Relaxed structures: BaRhSbO6

In BaRhSbO6, every Sb atom was replaced by P or As. Each began in the structure of BaRhSbO6, and the atoms and the lattice relaxed within its symmetry.

BaRhSbO6 (P312), spin-polarized, relaxed in HSE06 (our DFT code):
{"group": "P312", "cell": {"a": 5.252, "c": 5.762}, "sites": [["Ba", "1a", 0, 0, 0], ["O", "6l", 0.0061, 0.3934, 0.3079], ["Rh", "1d", "1/3", "2/3", 0.5], ["Sb", "1f", "2/3", "1/3", 0.5]]}

BaRhSbO6 (P312), spin-polarized, relaxed in LDA (GPAW):
{"group": "P312", "cell": {"a": 5.211, "c": 5.672}, "sites": [["Ba", "1a", 0, 0, 0], ["O", "6l", 0.0067, 0.3864, 0.3067], ["Rh", "1d", "1/3", "2/3", 0.5], ["Sb", "1f", "2/3", "1/3", 0.5]]}

BaRhSbO6 (P312), spin-polarized, relaxed in optPBE-vdW (VASP):
{"group": "P312", "cell": {"a": 5.341, "c": 5.774}, "sites": [["Ba", "1a", 0, 0, 0], ["O", "6l", 0.0066, 0.3886, 0.3042], ["Rh", "1d", "1/3", "2/3", 0.5], ["Sb", "1f", "2/3", "1/3", 0.5]]}

BaRhSbO6 (P312), spin-polarized, relaxed in HISS (our DFT code):
{"group": "P312", "cell": {"a": 5.223, "c": 5.743}, "sites": [["Ba", "1a", 0, 0, 0], ["O", "6l", 0.0057, 0.3934, 0.3101], ["Rh", "1d", "1/3", "2/3", 0.5], ["Sb", "1f", "2/3", "1/3", 0.5]]}

BaRhPO6 (P312), spin-polarized, relaxed in PBEsol (our DFT code):
{"group": "P312", "cell": {"a": 4.916, "c": 5.708}, "sites": [["Ba", "1a", 0, 0, 0], ["O", "6l", 0.3988, 0.0357, 0.3253], ["P", "1f", "2/3", "1/3", 0.5], ["Rh", "1d", "1/3", "2/3", 0.5]]}

BaRhPO6 (P312), spin-polarized, relaxed in r2SCAN (our DFT code):
{"group": "P312", "cell": {"a": 4.926, "c": 5.75}, "sites": [["Ba", "1a", 0, 0, 0], ["O", "6l", 0.4035, 0.0363, 0.3256], ["P", "1f", "2/3", "1/3", 0.5], ["Rh", "1d", "1/3", "2/3", 0.5]]}

BaRhPO6 (P312), spin-polarized, relaxed in LDA (GPAW) (doubtful):
{"group": "P312", "cell": {"a": 4.891, "c": 5.665}, "sites": [["Ba", "1a", 0, 0, 0], ["O", "6l", 0.4037, 0.0345, 0.3237], ["P", "1f", "2/3", "1/3", 0.5], ["Rh", "1d", "1/3", "2/3", 0.5]]}

BaRhPO6 (P312), spin-polarized, relaxed in optPBE-vdW (VASP):
{"group": "P312", "cell": {"a": 4.987, "c": 5.756}, "sites": [["Ba", "1a", 0, 0, 0], ["O", "6l", 0.4009, 0.037, 0.3246], ["P", "1f", "2/3", "1/3", 0.5], ["Rh", "1d", "1/3", "2/3", 0.5]]}

BaRhPO6 (P312), spin-polarized, relaxed in HISS (our DFT code):
{"group": "P312", "cell": {"a": 4.872, "c": 5.73}, "sites": [["Ba", "1a", 0, 0, 0], ["O", "6l", 0.4045, 0.0337, 0.3276], ["P", "1f", "2/3", "1/3", 0.5], ["Rh", "1d", "1/3", "2/3", 0.5]]}

BaRhAsO6 (P312), spin-polarized, relaxed in PBEsol (our DFT code):
{"group": "P312", "cell": {"a": 5.062, "c": 5.735}, "sites": [["As", "1f", "2/3", "1/3", 0.5], ["Ba", "1a", 0, 0, 0], ["O", "6l", 0.3926, 0.0137, 0.3138], ["Rh", "1d", "1/3", "2/3", 0.5]]}

BaRhAsO6 (P312), spin-polarized, relaxed in r2SCAN (our DFT code):
{"group": "P312", "cell": {"a": 5.066, "c": 5.782}, "sites": [["As", "1f", "2/3", "1/3", 0.5], ["Ba", "1a", 0, 0, 0], ["O", "6l", 0.3969, 0.016, 0.3153], ["Rh", "1d", "1/3", "2/3", 0.5]]}

BaRhAsO6 (P312), spin-polarized, relaxed in LDA (GPAW):
{"group": "P312", "cell": {"a": 5.029, "c": 5.695}, "sites": [["As", "1f", "2/3", "1/3", 0.5], ["Ba", "1a", 0, 0, 0], ["O", "6l", 0.3911, 0.012, 0.3138], ["Rh", "1d", "1/3", "2/3", 0.5]]}

BaRhAsO6 (P312), spin-polarized, relaxed in optPBE-vdW (VASP):
{"group": "P312", "cell": {"a": 5.146, "c": 5.785}, "sites": [["As", "1f", "2/3", "1/3", 0.5], ["Ba", "1a", 0, 0, 0], ["O", "6l", 0.3942, 0.0133, 0.3119], ["Rh", "1d", "1/3", "2/3", 0.5]]}

BaRhAsO6 (P312), spin-polarized, relaxed in HISS (our DFT code):
{"group": "P312", "cell": {"a": 5.015, "c": 5.756}, "sites": [["As", "1f", "2/3", "1/3", 0.5], ["Ba", "1a", 0, 0, 0], ["O", "6l", 0.3982, 0.0152, 0.3186], ["Rh", "1d", "1/3", "2/3", 0.5]]}

BaRhAsO6 (P312), held on the lattice of BaRhSbO6, spin-polarized, relaxed in HSE06 (our DFT code):
{"group": "P312", "cell": {"a": 5.252, "c": 5.762}, "sites": [["As", "1f", "2/3", "1/3", 0.5], ["Ba", "1a", 0, 0, 0], ["O", "6l", 0.4046, 0.0148, 0.3178], ["Rh", "1d", "1/3", "2/3", 0.5]]}

BaRhAsO6 (P312), held on the lattice of BaRhSbO6, spin-polarized, relaxed in PBEsol (our DFT code):
{"group": "P312", "cell": {"a": 5.263, "c": 5.726}, "sites": [["As", "1f", "2/3", "1/3", 0.5], ["Ba", "1a", 0, 0, 0], ["O", "6l", 0.3984, 0.0132, 0.3151], ["Rh", "1d", "1/3", "2/3", 0.5]]}

BaRhAsO6 (P312), held on the lattice of BaRhSbO6, spin-polarized, relaxed in r2SCAN (our DFT code):
{"group": "P312", "cell": {"a": 5.269, "c": 5.772}, "sites": [["As", "1f", "2/3", "1/3", 0.5], ["Ba", "1a", 0, 0, 0], ["O", "6l", 0.4031, 0.016, 0.3163], ["Rh", "1d", "1/3", "2/3", 0.5]]}

BaRhAsO6 (P312), held on the lattice of BaRhSbO6, spin-polarized, relaxed in optPBE-vdW (VASP):
{"group": "P312", "cell": {"a": 5.341, "c": 5.774}, "sites": [["As", "1f", "2/3", "1/3", 0.5], ["Ba", "1a", 0, 0, 0], ["O", "6l", 0.3993, 0.013, 0.3129], ["Rh", "1d", "1/3", "2/3", 0.5]]}

BaRhAsO6 (P312), held on the lattice of BaRhSbO6, spin-polarized, relaxed in HISS (our DFT code):
{"group": "P312", "cell": {"a": 5.223, "c": 5.744}, "sites": [["As", "1f", "2/3", "1/3", 0.5], ["Ba", "1a", 0, 0, 0], ["O", "6l", 0.4051, 0.0151, 0.3199], ["Rh", "1d", "1/3", "2/3", 0.5]]}
